Computed properties of SnTi2Te6 (P-31m)

This crystal was derived from HfTi2Te6 (P-31m) by replacing Hf by Sn.

Structure relaxed by r2SCAN+D3(BJ) in a DFT program. Also run on that structure: the hybrid HISS. Relaxed separately: the hybrid HSE06+D3(BJ) and rVV10.

Computing times, on virtual CPUs of a shared Intel Xeon server
Method | k-points | One run
r2SCAN+D3(BJ) | 6×6×5 | 2.2 min on 1 CPU
rVV10 | 6×6×5 | 2 min on 1 CPU
r2SCAN+rVV10 | 6×6×5 | 1.7 min on 1 CPU
HISS | 6×6×5 | 2.2 min on 8 CPUs
HSE06+D3(BJ) | 6×6×5 | 1.8 min on 8 CPUs
One run is the wall time to compute the 9-atom cell from scratch, at fixed geometry with those k-points, plus any analysis of its bands, orbitals and charges, which differs between methods.

HSE06+D3(BJ): In tests on layered crystals, this functional made a layer's own lattice about 1% too small, and put the layers about 3% too close. HSE06+D3(BJ) tends to make a metal's bands too wide and its moments too large, so a GGA is often nearer to measurement. HISS tends to make a metal's bands too wide and its moments too large, so a GGA is often nearer to measurement. HISS is a doubly range-separated hybrid on PBE, with exact exchange only at middle range. The density of states is a broadened average over interpolated bands, and can be 20% or more from the value at the Fermi level itself.

Formation energy (eV/atom): r2SCAN+D3(BJ) gives −0.553, HSE06+D3(BJ) gives −0.542, rVV10 gives −0.429
Volume per atom (Å³): r2SCAN+D3(BJ) gives 29.14, HSE06+D3(BJ) gives 26.74, rVV10 gives 30.40
Bulk modulus (GPa): rVV10 gives 32
Density of states at E_F (states/eV per atom): r2SCAN+D3(BJ) gives 0.54, HSE06+D3(BJ) gives 0.40, rVV10 gives 0.71, HISS gives 0.34
Shear modulus (GPa): rVV10 gives 9
Highest phonon at Γ (cm⁻¹): r2SCAN+D3(BJ) gives 247, HSE06+D3(BJ) gives 280, rVV10 gives 225

It has no band gap in r2SCAN+D3(BJ), and the states at the Fermi level are mainly Te p and Ti d. It has none in HISS or HSE06+D3(BJ) either.

At 0 K, r2SCAN+D3(BJ) finds no imaginary vibration at the zone centre.

The crystal is trigonal (P-31m). Its primitive cell in POSCAR format:
SnTi2Te6
1.0
-3.4252 5.9327 0
-3.4252 -5.9327 0
0 0 6.453
Ti Te Sn
2 6 1
Direct
0.3333 0.6667 0
0.6667 0.3333 0
0.3568 0 0.261
0.6432 0 0.739
0 0.3568 0.261
0 0.6432 0.739
0.6432 0.6432 0.261
0.3568 0.3568 0.739
0 0 0